Computed properties of CoPt2Ni (Pmmm)

The starting structure is that of CoPt (P4/mmm), with half of the Co replaced by Ni in one ordered arrangement.

Method
PBE: plane-wave DFT (Quantum ESPRESSO), gave the structure
SevenNet-l3i5: machine-learned potential, relaxed for itself

Computing times, on virtual CPUs of a shared server
Method | k-points | One run
PBE (Quantum ESPRESSO) | 14×11×7 | 1.9 min on 8 CPUs
revTPSS (VASP) | 14×11×7 | not given
SevenNet-l3i5 | n/a | under 1 s on 1 CPU
One run is the wall time to compute the 4-atom cell from scratch, at fixed geometry with those k-points, plus any analysis of its bands, orbitals and charges, which differs between methods.

The density of states is a broadened average over interpolated bands, and can be 20% or more from the value at the Fermi level itself. The Fermi velocity is from interpolated bands, which at times puts it 10 to 20% too low. Bulk CoPt2Ni was computed with parallel spins. At its relaxed geometry under PBE, the lower of two antiparallel starts ends about 65 meV per magnetic atom higher, and no other order was tried.

Properties
Formation energy (eV/atom): PBE gives −0.104, SevenNet-l3i5 gives −0.116
Spin moment per atom (μB): PBE gives 0.86
Volume per atom (Å³): PBE gives 13.43, SevenNet-l3i5 gives 13.43
Bulk modulus (GPa): SevenNet-l3i5 gives 220
Density of states at E_F (states/eV per atom): PBE gives 1.15
Mean Fermi velocity (10⁵ m/s): PBE gives 3.1

It has no band gap in PBE, and the states at the Fermi level are mainly Ni d, Co d and Pt d. Local-orbital PBE in the program CP2K has no result, as it didn't converge within the allowed steps.

Experiment
A sample of this composition has been made, with a cell that fits P4/mmm (Woolley et al., 1960).

Stability
At 0 K, SevenNet-l3i5 finds no imaginary vibration in a supercell of 64 atoms.

Structure
The crystal is orthorhombic (Pmmm). Its primitive cell in fractional coordinates:
a, b, c = 2.703, 3.673, 5.411 Å; α, β, γ = 90°, 90°, 90°
Co 0 0 0
Ni 0 0 0.5
Pt 0.5 0.5 0.2495
Pt 0.5 0.5 0.7505